Relaxed structures: Hf6CoSe2

In Hf6CoSe2, one Se atom in 6 was replaced by Br or Te. All runs used one cell of 27 atoms, in which the atoms and the lattice relaxed.

Hf6CoSe2 (P31m), relaxed in r2SCAN:
{"group": "P31m", "cell": {"a": 7.436, "c": 3.495}, "sites": [["Co", "1a", 0, 0, 0.0003], ["Hf", "3c", 0, 0.2444, 0.5], ["Hf", "3c", 0, 0.5889, 0], ["Se", "2b", "1/3", "2/3", 0.5]]}

Hf6CoSe2 (P31m), relaxed in PBEsol:
{"group": "P31m", "cell": {"a": 7.386, "c": 3.46}, "sites": [["Co", "1a", 0, 0, 0.9996], ["Hf", "3c", 0, 0.2457, 0.5001], ["Hf", "3c", 0, 0.5893, 0.0001], ["Se", "2b", "1/3", "2/3", 0.5]]}

Hf6CoSe2 (P31m), relaxed in r2SCAN+rVV10:
{"group": "P31m", "cell": {"a": 7.411, "c": 3.48}, "sites": [["Co", "1a", 0, 0, 0.0003], ["Hf", "3c", 0, 0.2447, 0.5], ["Hf", "3c", 0, 0.589, 0.9999], ["Se", "2b", "1/3", "2/3", 0.5]]}

Hf6CoSe2 (P31m), relaxed in HSE06:
{"group": "P31m", "cell": {"a": 7.452, "c": 3.483}, "sites": [["Co", "1a", 0, 0, 0.0004], ["Hf", "3c", 0, 0.2431, 0.5], ["Hf", "3c", 0, 0.5884, 0.9999], ["Se", "2b", "1/3", "2/3", 0.4999]]}

Hf6CoSe2 (P31m), relaxed in HSE12:
{"group": "P31m", "cell": {"a": 7.445, "c": 3.481}, "sites": [["Co", "1a", 0, 0, 0.9996], ["Hf", "3c", 0, 0.2426, 0.5], ["Hf", "3c", 0, 0.5882, 0.0001], ["Se", "2b", "1/3", "2/3", 0.5002]]}

Br substituting for Se in Hf6CoSe2 (P31m), 1 in 6, relaxed in r2SCAN:
{"group": "R3", "cell": {"a": 12.915, "c": 10.478}, "sites": [["Br", "3a", 0, 0, 0.5001], ["Co", "9b", 0, 0.3335, 0.6665], ["Hf", "9b", 0.059, 0.8631, 0.9998], ["Hf", "9b", 0.0596, 0.8591, 0.3316], ["Hf", "9b", 0.06, 0.8595, 0.6686], ["Hf", "9b", 0.1619, 0.4127, 0.1667], ["Hf", "9b", 0.1628, 0.4146, 0.5], ["Hf", "9b", 0.163, 0.415, 0.8335], ["Se", "3a", 0, 0, 0.1682], ["Se", "3a", 0, 0, 0.8317], ["Se", "9b", 0.0007, 0.6673, 0.8333]]}

Br substituting for Se in Hf6CoSe2 (P31m), 1 in 6, relaxed in PBEsol:
{"group": "R3", "cell": {"a": 12.826, "c": 10.379}, "sites": [["Br", "3a", 0, 0, 0.5001], ["Co", "9b", 0, 0.3332, 0.9998], ["Hf", "9b", 0.0592, 0.8633, 0.9999], ["Hf", "9b", 0.06, 0.8592, 0.3319], ["Hf", "9b", 0.0604, 0.8598, 0.6683], ["Hf", "9b", 0.1628, 0.4132, 0.1667], ["Hf", "9b", 0.1637, 0.4152, 0.4999], ["Hf", "9b", 0.1639, 0.4154, 0.8336], ["Se", "3a", 0, 0, 0.1682], ["Se", "3a", 0, 0, 0.8317], ["Se", "9b", 0, 0.666, 0.4999]]}

Br substituting for Se in Hf6CoSe2 (P31m), 1 in 6, relaxed in HSE06:
{"group": "R3", "cell": {"a": 12.949, "c": 10.438}, "sites": [["Br", "3a", 0, 0, 0.5002], ["Co", "9b", 0.0004, 0.3334, 0.9998], ["Hf", "9b", 0.0586, 0.8629, 0.9997], ["Hf", "9b", 0.0592, 0.8592, 0.3317], ["Hf", "9b", 0.0596, 0.8595, 0.6686], ["Hf", "9b", 0.161, 0.4121, 0.1667], ["Hf", "9b", 0.1619, 0.4142, 0.4999], ["Hf", "9b", 0.1624, 0.4147, 0.8335], ["Se", "3a", 0, 0, 0.168], ["Se", "3a", 0, 0, 0.8318], ["Se", "9b", 0.0007, 0.6672, 0.8333]]}

Te substituting for Se in Hf6CoSe2 (P31m), 1 in 6, relaxed in r2SCAN:
{"group": "R3", "cell": {"a": 12.963, "c": 10.514}, "sites": [["Co", "9b", 0.0013, 0.3339, 0.6666], ["Hf", "9b", 0.059, 0.8636, 0.9998], ["Hf", "9b", 0.0606, 0.8592, 0.3308], ["Hf", "9b", 0.0608, 0.8591, 0.6695], ["Hf", "9b", 0.1607, 0.4115, 0.166], ["Hf", "9b", 0.1626, 0.4151, 0.5], ["Hf", "9b", 0.1631, 0.4146, 0.8339], ["Se", "3a", 0, 0, 0.1658], ["Se", "3a", 0, 0, 0.834], ["Se", "9b", 0.0007, 0.6672, 0.5001], ["Te", "3a", 0, 0, 0.5003]]}

Te substituting for Se in Hf6CoSe2 (P31m), 1 in 6, relaxed in PBEsol:
{"group": "R3", "cell": {"a": 12.884, "c": 10.401}, "sites": [["Co", "9b", 0.0014, 0.3339, 0.3332], ["Hf", "9b", 0.0593, 0.8637, 0.6665], ["Hf", "9b", 0.0609, 0.8591, 0.9974], ["Hf", "9b", 0.0613, 0.859, 0.3362], ["Hf", "9b", 0.1615, 0.4117, 0.8326], ["Hf", "9b", 0.1635, 0.4155, 0.1665], ["Hf", "9b", 0.164, 0.4151, 0.5008], ["Se", "3a", 0, 0, 0.5003], ["Se", "3a", 0, 0, 0.8328], ["Se", "9b", 0.0007, 0.6672, 0.1668], ["Te", "3a", 0, 0, 0.167]]}

Te substituting for Se in Hf6CoSe2 (P31m), 1 in 6, relaxed in r2SCAN+rVV10:
{"group": "R3", "cell": {"a": 12.916, "c": 10.474}, "sites": [["Co", "9b", 0.0013, 0.3339, 0.3332], ["Hf", "9b", 0.059, 0.8636, 0.6665], ["Hf", "9b", 0.0606, 0.8593, 0.9975], ["Hf", "9b", 0.0608, 0.8592, 0.3361], ["Hf", "9b", 0.1609, 0.4115, 0.8326], ["Hf", "9b", 0.1628, 0.4152, 0.1666], ["Hf", "9b", 0.1633, 0.4147, 0.5007], ["Se", "3a", 0, 0, 0.5006], ["Se", "3a", 0, 0, 0.8326], ["Se", "9b", 0.0007, 0.6672, 0.1668], ["Te", "3a", 0, 0, 0.1669]]}

Te substituting for Se in Hf6CoSe2 (P31m), 1 in 6, relaxed in HSE06:
{"group": "R3", "cell": {"a": 12.991, "c": 10.477}, "sites": [["Co", "9b", 0.0012, 0.334, 0.3332], ["Hf", "9b", 0.0588, 0.8635, 0.6665], ["Hf", "9b", 0.0602, 0.8591, 0.9974], ["Hf", "9b", 0.0603, 0.859, 0.3362], ["Hf", "9b", 0.1601, 0.4114, 0.8327], ["Hf", "9b", 0.1618, 0.4146, 0.1668], ["Hf", "9b", 0.1622, 0.4142, 0.5004], ["Se", "3a", 0, 0, 0.5006], ["Se", "3a", 0, 0, 0.8327], ["Se", "9b", 0.0007, 0.6671, 0.1668], ["Te", "3a", 0, 0, 0.1669]]}

Te substituting for Se in Hf6CoSe2 (P31m), 1 in 6, relaxed in HSE12:
{"group": "R3", "cell": {"a": 12.983, "c": 10.465}, "sites": [["Co", "9b", 0.0013, 0.3341, 0.3332], ["Hf", "9b", 0.0588, 0.8635, 0.6664], ["Hf", "9b", 0.0601, 0.8592, 0.9974], ["Hf", "9b", 0.0602, 0.859, 0.3362], ["Hf", "9b", 0.1599, 0.4113, 0.8327], ["Hf", "9b", 0.1614, 0.4145, 0.1668], ["Hf", "9b", 0.1619, 0.414, 0.5003], ["Se", "3a", 0, 0, 0.5006], ["Se", "3a", 0, 0, 0.8327], ["Se", "9b", 0.0007, 0.6671, 0.1668], ["Te", "3a", 0, 0, 0.167]]}
